Relaxed structures: Ga4Al4AsPSb6

Hydrostatic pressure was applied to Ga4Al4AsPSb6. The atoms and the lattice relaxed at each pressure.

Ga4Al4AsPSb6 (Cm), at 1.5 GPa, relaxed in r2SCAN (VASP):
{"group": "Cm", "cell": {"a": 28.784, "b": 4.21, "c": 7.288, "beta": 104.66}, "sites": [["Al", "2a", 0.2471, 0, 0.9119], ["Al", "2a", 0.2474, 0.5, 0.4156], ["Al", "2a", 0.3763, 0, 0.3759], ["Al", "2a", 0.3779, 0.5, 0.8777], ["As", "2a", 0.0314, 0, 0.032], ["Ga", "2a", 0.0063, 0, 0.6658], ["Ga", "2a", 0.0064, 0.5, 0.1809], ["Ga", "2a", 0.1164, 0.5, 0.6166], ["Ga", "2a", 0.1192, 0, 0.1194], ["P", "2a", 0.0313, 0.5, 0.5313], ["Sb", "2a", 0.1517, 0, 0.8165], ["Sb", "2a", 0.1523, 0.5, 0.3211], ["Sb", "2a", 0.2811, 0, 0.2804], ["Sb", "2a", 0.2825, 0.5, 0.7829], ["Sb", "2a", 0.4112, 0.5, 0.5758], ["Sb", "2a", 0.4114, 0, 0.0794]]}

Ga4Al4AsPSb6 (Cm), at 1.5 GPa, relaxed in PBEsol (VASP):
{"group": "Cm", "cell": {"a": 28.695, "b": 4.197, "c": 7.265, "beta": 104.66}, "sites": [["Al", "2a", 0.1219, 0, 0.1222], ["Al", "2a", 0.1238, 0.5, 0.6241], ["Al", "2a", 0.2528, 0, 0.5836], ["Al", "2a", 0.2531, 0.5, 0.0884], ["As", "2a", 0.4688, 0.5, 0.9685], ["Ga", "2a", 0.3808, 0.5, 0.8812], ["Ga", "2a", 0.3839, 0, 0.384], ["Ga", "2a", 0.4933, 0, 0.8186], ["Ga", "2a", 0.4934, 0.5, 0.3341], ["P", "2a", 0.469, 0, 0.4688], ["Sb", "2a", 0.0882, 0.5, 0.9198], ["Sb", "2a", 0.0885, 0, 0.4242], ["Sb", "2a", 0.2172, 0, 0.2162], ["Sb", "2a", 0.2191, 0.5, 0.7195], ["Sb", "2a", 0.3479, 0, 0.679], ["Sb", "2a", 0.3485, 0.5, 0.1845]]}

Ga4Al4AsPSb6 (Cm), at 3 GPa, relaxed in r2SCAN (VASP):
{"group": "Cm", "cell": {"a": 28.595, "b": 4.177, "c": 7.231, "beta": 104.65}, "sites": [["Al", "2a", 0.1221, 0, 0.1221], ["Al", "2a", 0.1238, 0.5, 0.6237], ["Al", "2a", 0.2527, 0, 0.9214], ["Al", "2a", 0.253, 0.5, 0.4179], ["As", "2a", 0.4686, 0.5, 0.9688], ["Ga", "2a", 0.3808, 0.5, 0.8805], ["Ga", "2a", 0.3837, 0, 0.3837], ["Ga", "2a", 0.4936, 0, 0.1674], ["Ga", "2a", 0.4936, 0.5, 0.6533], ["P", "2a", 0.4688, 0, 0.4687], ["Sb", "2a", 0.0885, 0.5, 0.2567], ["Sb", "2a", 0.0886, 0, 0.7534], ["Sb", "2a", 0.2174, 0, 0.2182], ["Sb", "2a", 0.2189, 0.5, 0.7185], ["Sb", "2a", 0.3477, 0, 0.0164], ["Sb", "2a", 0.3483, 0.5, 0.5125]]}

Ga4Al4AsPSb6 (Cm), at 3 GPa, relaxed in PBEsol (VASP):
{"group": "Cm", "cell": {"a": 28.503, "b": 4.163, "c": 7.206, "beta": 104.64}, "sites": [["Al", "2a", 0.1218, 0, 0.1223], ["Al", "2a", 0.124, 0.5, 0.6243], ["Al", "2a", 0.2529, 0, 0.5835], ["Al", "2a", 0.2532, 0.5, 0.0889], ["As", "2a", 0.4689, 0.5, 0.9687], ["Ga", "2a", 0.3809, 0.5, 0.8813], ["Ga", "2a", 0.3841, 0, 0.3841], ["Ga", "2a", 0.4932, 0, 0.8184], ["Ga", "2a", 0.4933, 0.5, 0.334], ["P", "2a", 0.4692, 0, 0.4687], ["Sb", "2a", 0.088, 0.5, 0.9195], ["Sb", "2a", 0.0883, 0, 0.4243], ["Sb", "2a", 0.217, 0, 0.2159], ["Sb", "2a", 0.2191, 0.5, 0.7197], ["Sb", "2a", 0.3479, 0, 0.6788], ["Sb", "2a", 0.3485, 0.5, 0.1846]]}

Ga4Al4AsPSb6 (Cm), at 6 GPa, relaxed in r2SCAN (VASP):
{"group": "Cm", "cell": {"a": 28.271, "b": 4.119, "c": 7.131, "beta": 104.61}, "sites": [["Al", "2a", 0.122, 0, 0.1219], ["Al", "2a", 0.124, 0.5, 0.6243], ["Al", "2a", 0.2529, 0, 0.9222], ["Al", "2a", 0.2531, 0.5, 0.4179], ["As", "2a", 0.4689, 0.5, 0.9687], ["Ga", "2a", 0.381, 0.5, 0.8803], ["Ga", "2a", 0.384, 0, 0.3837], ["Ga", "2a", 0.4935, 0.5, 0.6527], ["Ga", "2a", 0.4935, 0, 0.1675], ["P", "2a", 0.469, 0, 0.4691], ["Sb", "2a", 0.0882, 0.5, 0.257], ["Sb", "2a", 0.0883, 0, 0.7529], ["Sb", "2a", 0.217, 0, 0.2182], ["Sb", "2a", 0.2189, 0.5, 0.7186], ["Sb", "2a", 0.3477, 0, 0.0163], ["Sb", "2a", 0.3482, 0.5, 0.512]]}

Ga4Al4AsPSb6 (Cm), at 6 GPa, relaxed in PBEsol (VASP):
{"group": "Cm", "cell": {"a": 28.176, "b": 4.104, "c": 7.102, "beta": 104.59}, "sites": [["Al", "2a", 0.2466, 0, 0.9101], ["Al", "2a", 0.247, 0.5, 0.4174], ["Al", "2a", 0.3756, 0, 0.3754], ["Al", "2a", 0.3785, 0.5, 0.8777], ["As", "2a", 0.0309, 0, 0.0308], ["Ga", "2a", 0.0068, 0, 0.6661], ["Ga", "2a", 0.007, 0.5, 0.182], ["Ga", "2a", 0.1156, 0.5, 0.6156], ["Ga", "2a", 0.1189, 0, 0.1183], ["P", "2a", 0.0306, 0.5, 0.5315], ["Sb", "2a", 0.1515, 0, 0.815], ["Sb", "2a", 0.1521, 0.5, 0.3214], ["Sb", "2a", 0.2808, 0, 0.2799], ["Sb", "2a", 0.2836, 0.5, 0.7853], ["Sb", "2a", 0.412, 0.5, 0.5752], ["Sb", "2a", 0.4124, 0, 0.0814]]}
